Relaxed structures: TiTaAl4

A uniaxial stress strained TiTaAl4 along [010]. Positive strain is tensile. Indices refer to the conventional cell of the ordered crystal (Amm2). The atoms and the rest of the lattice relaxed, so that the only stress is the imposed one.

TiTaAl4 (Amm2), -1% uniaxial strain along [010], relaxed in PBEsol:
{"group": "Amm2", "cell": {"a": 3.982, "b": 3.859, "c": 12.172}, "sites": [["Al", "2a", 0, 0, 0.5014], ["Al", "2b", 0.5, 0, 0.0015], ["Al", "2b", 0.5, 0, 0.3255], ["Al", "2b", 0.5, 0, 0.6717], ["Ta", "2a", 0, 0, 0.8443], ["Ti", "2a", 0, 0, 0.1557]]}

TiTaAl4 (Amm2), -2% uniaxial strain along [010], relaxed in PBEsol:
{"group": "Amm2", "cell": {"a": 3.997, "b": 3.82, "c": 12.199}, "sites": [["Al", "2a", 0, 0, 0.5014], ["Al", "2b", 0.5, 0, 0.0014], ["Al", "2b", 0.5, 0, 0.3256], ["Al", "2b", 0.5, 0, 0.6715], ["Ta", "2a", 0, 0, 0.844], ["Ti", "2a", 0, 0, 0.156]]}

TiTaAl4 (Amm2), -3% uniaxial strain along [010], relaxed in PBEsol:
{"group": "Amm2", "cell": {"a": 4.013, "b": 3.781, "c": 12.227}, "sites": [["Al", "2a", 0, 0, 0.5015], ["Al", "2b", 0.5, 0, 0.0012], ["Al", "2b", 0.5, 0, 0.3259], ["Al", "2b", 0.5, 0, 0.6713], ["Ta", "2a", 0, 0, 0.8437], ["Ti", "2a", 0, 0, 0.1564]]}

TiTaAl4 (Amm2), -3% uniaxial strain along [010], other dimensions held, relaxed in PBEsol:
{"group": "Amm2", "cell": {"a": 3.969, "b": 3.781, "c": 12.145}, "sites": [["Al", "2a", 0, 0, 0.5016], ["Al", "2b", 0.5, 0, 0.0015], ["Al", "2b", 0.5, 0, 0.3258], ["Al", "2b", 0.5, 0, 0.6712], ["Ta", "2a", 0, 0, 0.8439], ["Ti", "2a", 0, 0, 0.1561]]}
